Relaxed structures: Sc6AlN7

The amount of C in Sc6AlN7 was varied, by putting it in place of one N atom (site 2 of 4) in cells of 28 and 14 atoms. In each cell the atoms and the lattice relaxed.

Sc6AlN7 (I4/mmm), relaxed in LDA (Quantum ESPRESSO):
{"group": "I4/mmm", "cell": {"a": 3.108, "c": 30.545}, "sites": [["Al", "2a", 0, 0, 0], ["N", "2b", 0, 0, 0.5], ["N", "4e", 0, 0, 0.067], ["N", "4e", 0, 0, 0.2136], ["N", "4e", 0, 0, 0.3588], ["Sc", "4e", 0, 0, 0.1409], ["Sc", "4e", 0, 0, 0.2863], ["Sc", "4e", 0, 0, 0.4317]]}

Sc6AlN7 (I4/mmm), relaxed in r2SCAN+D3(BJ)-ATM (our DFT code):
{"group": "I4/mmm", "cell": {"a": 3.147, "c": 30.894}, "sites": [["Al", "2a", 0, 0, 0], ["N", "2b", 0, 0, 0.5], ["N", "4e", 0, 0, 0.0663], ["N", "4e", 0, 0, 0.2134], ["N", "4e", 0, 0, 0.3591], ["Sc", "4e", 0, 0, 0.1406], ["Sc", "4e", 0, 0, 0.2864], ["Sc", "4e", 0, 0, 0.4323]]}

Sc6AlN7 (I4/mmm), relaxed in rMS-RPBEl (VASP):
{"group": "I4/mmm", "cell": {"a": 3.183, "c": 31.247}, "sites": [["Al", "2a", 0, 0, 0], ["N", "2b", 0, 0, 0.5], ["N", "4e", 0, 0, 0.0664], ["N", "4e", 0, 0, 0.2135], ["N", "4e", 0, 0, 0.3591], ["Sc", "4e", 0, 0, 0.1406], ["Sc", "4e", 0, 0, 0.2864], ["Sc", "4e", 0, 0, 0.4323]]}

C substituting for N (site 2 of 4) in Sc6AlN7 (I4/mmm), 7.14% C, relaxed in r2SCAN (our DFT code) (doubtful: the cells may differ in a second way, such as a distortion that only some of them made, so their differences needn't come from the stated change):
28
Lattice="-3.1694 3.1759 -0.0001 -3.1705 -3.177 -0.0002 1.586 1.5889 15.503" pbc="T T T"
Al -3.175 -3.015 0.005
Al -3.168 0.161 0.007
N -4.757 1.427 0.02
N -1.587 1.427 0.008
Sc -1.587 -1.579 2.106
N -3.172 -0.014 2.053
Sc -1.587 1.599 2.093
N -3.171 3.163 2.059
Sc -0.002 0 4.342
Sc -3.172 -0.001 4.354
N -4.756 1.579 4.353
N -1.587 1.579 4.356
N -3.172 -0.006 6.588
Sc -4.757 1.583 6.607
Sc -1.587 1.584 6.605
N -3.171 3.171 6.594
N -4.756 1.581 8.844
N -1.588 1.582 8.845
Sc -3.172 3.171 8.827
Sc -3.172 -0.005 8.881
N -3.172 -0.009 11.129
Sc -4.757 1.584 11.141
Sc -1.586 1.585 11.144
C -3.171 3.169 11.13
Sc -3.171 0.007 13.402
Sc -0.002 0.007 13.441
N -4.754 1.573 13.481
N -1.587 1.573 13.479

C substituting for N (site 2 of 4) in Sc6AlN7 (I4/mmm), 7.14% C, relaxed in PBEsol (our DFT code) (doubtful: the cells may differ in a second way, such as a distortion that only some of them made, so their differences needn't come from the stated change):
28
Lattice="-3.1434 3.1449 -0.0001 -3.1441 -3.1456 0 1.5724 1.5727 15.4419" pbc="T T T"
Al -3.148 -3.067 0.004
Al -3.143 0.077 0.005
N -4.718 1.493 0.019
N -1.574 1.492 0.006
Sc -1.574 -1.57 2.111
N -3.146 -0.008 2.061
Sc -1.574 1.576 2.098
N -3.145 3.137 2.069
Sc -3.146 -0.001 4.347
Sc -0.002 -0.001 4.334
N -4.718 1.565 4.342
N -1.574 1.564 4.346
N -3.146 -0.005 6.564
Sc -4.718 1.568 6.587
Sc -1.574 1.568 6.584
N -3.145 3.141 6.574
Sc -3.146 -0.004 8.846
N -4.717 1.566 8.806
N -1.574 1.566 8.809
Sc -3.145 3.141 8.793
N -3.146 -0.008 11.077
Sc -4.718 1.569 11.091
Sc -1.573 1.569 11.092
C -3.146 3.139 11.077
Sc -3.146 0.002 13.334
Sc -0.002 0.002 13.373
N -4.716 1.563 13.406
N -1.574 1.563 13.406

C substituting for N (site 2 of 4) in Sc6AlN7 (I4/mmm), 7.14% C, relaxed in r2SCAN+D3(BJ)-ATM (our DFT code) (doubtful: the cells may differ in a second way, such as a distortion that only some of them made, so their differences needn't come from the stated change):
28
Lattice="-3.1602 3.1655 -0.0001 -3.1611 -3.1665 -0.0002 1.5813 1.5836 15.4714" pbc="T T T"
Al -3.166 -3.02 0.004
Al -3.158 0.146 0.006
N -4.743 1.436 0.02
N -1.582 1.436 0.007
N -3.162 -0.013 2.05
Sc -1.583 -1.575 2.103
Sc -1.582 1.592 2.09
N -3.162 3.154 2.056
Sc -3.162 -0.001 4.346
Sc -0.002 -0.001 4.334
N -4.743 1.575 4.345
N -1.582 1.574 4.348
N -3.163 -0.006 6.575
Sc -4.743 1.578 6.595
Sc -1.582 1.578 6.592
N -3.162 3.16 6.581
N -4.742 1.576 8.826
N -1.583 1.577 8.827
Sc -3.162 3.161 8.81
Sc -3.163 -0.005 8.863
N -3.163 -0.009 11.106
Sc -4.743 1.579 11.117
Sc -1.581 1.58 11.121
C -3.162 3.159 11.106
Sc -3.162 0.007 13.372
Sc -0.002 0.006 13.412
N -1.582 1.569 13.45
N -4.741 1.569 13.451

C substituting for N (site 2 of 4) in Sc6AlN7 (I4/mmm), 7.14% C, relaxed in rMS-RPBEl (VASP) (doubtful: the cells may differ in a second way, such as a distortion that only some of them made, so their differences needn't come from the stated change):
28
Lattice="-3.1957 3.2024 0 -3.1978 -3.2045 -0.0007 1.6007 1.604 15.6443" pbc="T T T"
Al -3.203 -3.04 0.001
Al -3.196 0.162 0.004
N -4.799 1.435 0.019
N -1.602 1.437 0.006
Sc -1.607 -1.593 2.127
N -3.202 -0.013 2.076
Sc -1.606 1.611 2.115
N -3.201 3.191 2.081
Sc -3.201 -0.003 4.394
Sc -0.005 -0.002 4.382
N -4.798 1.592 4.393
N -1.602 1.593 4.396
N -3.198 -0.007 6.651
Sc -4.795 1.595 6.671
Sc -1.598 1.596 6.669
N -3.196 3.197 6.657
N -4.793 1.594 8.926
N -1.597 1.595 8.927
Sc -3.194 3.198 8.915
Sc -3.195 -0.006 8.961
N -3.195 -0.008 11.229
Sc -4.793 1.598 11.239
Sc -1.595 1.599 11.241
C -3.194 3.197 11.232
Sc -3.195 0.01 13.516
Sc 0.003 0.01 13.557
N -4.793 1.59 13.598
N -1.598 1.59 13.598

C substituting for N (site 2 of 4) in Sc6AlN7 (I4/mmm), 7.14% C, relaxed in HSE06 (our DFT code) (doubtful: the cells may differ in a second way, such as a distortion that only some of them made, so their differences needn't come from the stated change):
28
Lattice="-3.1534 3.1583 -0.0003 -3.1648 -3.1697 -0.0003 1.5839 1.5849 15.5057" pbc="T T T"
Al -3.163 -3.029 0.008
Al -3.152 0.136 0.012
N -4.743 1.435 0.024
N -1.584 1.441 0.01
Sc -1.583 -1.579 2.105
N -3.161 -0.017 2.06
Sc -1.577 1.586 2.092
N -3.156 3.147 2.064
Sc -0.002 -0.002 4.342
Sc -3.161 -0.008 4.351
N -4.738 1.566 4.354
N -1.579 1.572 4.359
N -3.161 -0.012 6.592
Sc -4.737 1.569 6.605
Sc -1.578 1.574 6.597
N -3.156 3.153 6.592
N -4.738 1.568 8.837
Sc -3.155 3.153 8.819
Sc -3.161 -0.011 8.87
N -1.579 1.574 8.854
N -3.16 -0.013 11.132
Sc -4.737 1.57 11.144
Sc -1.578 1.575 11.141
C -3.154 3.151 11.131
Sc -3.159 -0.001 13.414
Sc 0 0.005 13.456
N -4.736 1.561 13.483
N -1.578 1.567 13.473

C substituting for N (site 2 of 4) in Sc6AlN7 (I4/mmm), 14.3% C, relaxed in r2SCAN (our DFT code) (doubtful: the k-mesh, or the interpolation on it, may be too coarse):
14
Lattice="0 -3.1724 0 -3.1724 0 0 1.5862 -1.5862 -15.6018" pbc="T T T"
N 0 -3.172 -15.56
Al -1.586 -1.586 -15.572
Sc 0 -3.172 -13.475
N -1.586 -1.586 -13.522
N 0 -3.172 -11.223
Sc -1.586 -1.586 -11.221
Sc 0 -3.172 -8.96
N -1.586 -1.586 -8.988
N 0 -3.172 -6.741
Sc -1.586 -1.586 -6.72
Sc 0 -3.172 -4.39
C -1.586 -1.586 -4.397
Sc -1.586 -1.586 -2.062
N 0 -3.172 -1.983

C substituting for N (site 2 of 4) in Sc6AlN7 (I4/mmm), 14.3% C, relaxed in PBEsol (our DFT code) (doubtful: the k-mesh, or the interpolation on it, may be too coarse):
14
Lattice="0 -3.151 0 -3.151 0 0 1.5755 -1.5755 -15.5035" pbc="T T T"
N 0 -3.151 -15.466
Al -1.575 -1.575 -15.478
Sc 0 -3.151 -13.377
N -1.575 -1.575 -13.42
N 0 -3.151 -11.145
Sc -1.575 -1.575 -11.142
Sc 0 -3.151 -8.898
N -1.575 -1.575 -8.924
N 0 -3.151 -6.693
Sc -1.575 -1.575 -6.676
Sc 0 -3.151 -4.367
C -1.575 -1.575 -4.377
Sc -1.575 -1.575 -2.066
N 0 -3.151 -1.999

C substituting for N (site 2 of 4) in Sc6AlN7 (I4/mmm), 14.3% C, relaxed in LDA (Quantum ESPRESSO) (doubtful: the k-mesh, or the interpolation on it, may be too coarse):
14
Lattice="0 -3.1245 0 -3.1245 0 0 1.5622 -1.5622 -15.3715" pbc="T T T"
N 0 -3.124 -15.336
Al -1.562 -1.562 -15.347
Sc 0 -3.124 -13.259
N -1.562 -1.562 -13.303
N 0 -3.124 -11.048
Sc -1.562 -1.562 -11.046
Sc 0 -3.124 -8.82
N -1.562 -1.562 -8.846
N 0 -3.124 -6.633
Sc -1.562 -1.562 -6.619
Sc 0 -3.124 -4.33
C -1.562 -1.562 -4.342
Sc -1.562 -1.562 -2.053
N 0 -3.124 -1.989

C substituting for N (site 2 of 4) in Sc6AlN7 (I4/mmm), 14.3% C, relaxed in r2SCAN+D3(BJ)-ATM (our DFT code) (doubtful: the k-mesh, or the interpolation on it, may be too coarse):
14
Lattice="0 -3.1643 0 -3.1643 0 0 1.5821 -1.5821 -15.5616" pbc="T T T"
N 0 -3.164 -15.521
Al -1.582 -1.582 -15.533
N -1.582 -1.582 -13.486
Sc 0 -3.164 -13.438
N 0 -3.164 -11.194
Sc -1.582 -1.582 -11.192
N -1.582 -1.582 -8.964
Sc 0 -3.164 -8.936
N 0 -3.164 -6.722
Sc -1.582 -1.582 -6.702
Sc 0 -3.164 -4.378
C -1.582 -1.582 -4.387
Sc -1.582 -1.582 -2.059
N 0 -3.164 -1.981

C substituting for N (site 2 of 4) in Sc6AlN7 (I4/mmm), 14.3% C, relaxed in rMS-RPBEl (VASP) (doubtful: the k-mesh, or the interpolation on it, may be too coarse):
14
Lattice="0 -3.2001 0 -3.2001 0 0 1.6 -1.6 -15.7398" pbc="T T T"
N 0 -3.2 -15.7
Al -1.6 -1.6 -15.713
Sc 0 -3.2 -13.594
N -1.6 -1.6 -13.638
N 0 -3.2 -11.321
Sc -1.6 -1.6 -11.321
N -1.6 -1.6 -9.063
Sc 0 -3.2 -9.035
N 0 -3.2 -6.795
Sc -1.6 -1.6 -6.775
Sc 0 -3.2 -4.432
C -1.6 -1.6 -4.437
Sc -1.6 -1.6 -2.088
N 0 -3.2 -2.006

C substituting for N (site 2 of 4) in Sc6AlN7 (I4/mmm), 14.3% C, relaxed in HSE06 (our DFT code) (doubtful: differences from other cells or methods may come from unequal k-meshes, smearings or other settings):
14
Lattice="0 -3.1639 0 -3.1639 0 0 1.5819 -1.5819 -15.5985" pbc="T T T"
N 0 -3.164 -15.551
Al -1.582 -1.582 -15.563
Sc 0 -3.164 -13.471
N -1.582 -1.582 -13.51
N 0 -3.164 -11.217
Sc -1.582 -1.582 -11.226
Sc 0 -3.164 -8.971
N -1.582 -1.582 -8.985
N 0 -3.164 -6.735
Sc -1.582 -1.582 -6.742
Sc 0 -3.164 -4.387
C -1.582 -1.582 -4.398
N 0 -3.164 -1.993
Sc -1.582 -1.582 -2.038
